Cu2In2O5 (P63/mmc)

This crystal was modelled from Zn2In2O5 (P63mc) by replacing Zn by Mg, then replacing Mg by Cu.

Structure relaxed by PBE in the program Quantum ESPRESSO. Also run on that structure: LAK (VASP). Relaxed separately: the machine-learned potential MACE-MPA-0.

Computing times, on virtual CPUs of a shared server
Method | k-points | One run
PBE (Quantum ESPRESSO) | 11×11×2 | 4.9 min on 16 CPUs
LAK (VASP) | 11×11×2 | not given
MACE-MPA-0 | n/a | under 1 s on 1 CPU
One run is the wall time to compute the 18-atom cell from scratch, at fixed geometry with those k-points, plus any analysis of its bands, orbitals and charges, which differs between methods.

A machine-learned potential finds that this structure, once disturbed, distorts and gains at least 29 meV per atom. PBE often misses the gap of magnetic compounds like this one. Bulk Cu2In2O5 was computed with parallel spins. At its relaxed geometry under PBE, one antiparallel start ends about 25 meV per magnetic atom higher, and no other order was tried.

Property | Method and value
Formation energy (eV/atom) | PBE gives −0.928, MACE-MPA-0 gives −1.087
Spin moment per atom (μB) | PBE gives 0.22, LAK gives 0.22
Volume per atom (Å³) | PBE gives 13.09, MACE-MPA-0 gives 13.16
Bulk modulus (GPa) | MACE-MPA-0 gives 125

It has no band gap in PBE, and the states at the Fermi level are mainly Cu d and O p.

At 0 K, MACE-MPA-0 finds it unstable, with imaginary vibration at the zone centre (down to 173i cm⁻¹).

data_Cu2In2O5
_symmetry_space_group_name_H-M 'P63/mmc'
_symmetry_Int_Tables_number 194
_cell_length_a 3.499
_cell_length_b 3.499
_cell_length_c 22.231
_cell_angle_alpha 90
_cell_angle_beta 90
_cell_angle_gamma 120
loop_
_atom_site_label
_atom_site_fract_x
_atom_site_fract_y
_atom_site_fract_z
O1 0.6667 0.3333 0.152
O2 0.3333 0.6667 0.0454
O3 0.3333 0.6667 0.25
Cu1 0.3333 0.6667 0.1338
In1 0 0 0
In2 0.6667 0.3333 0.25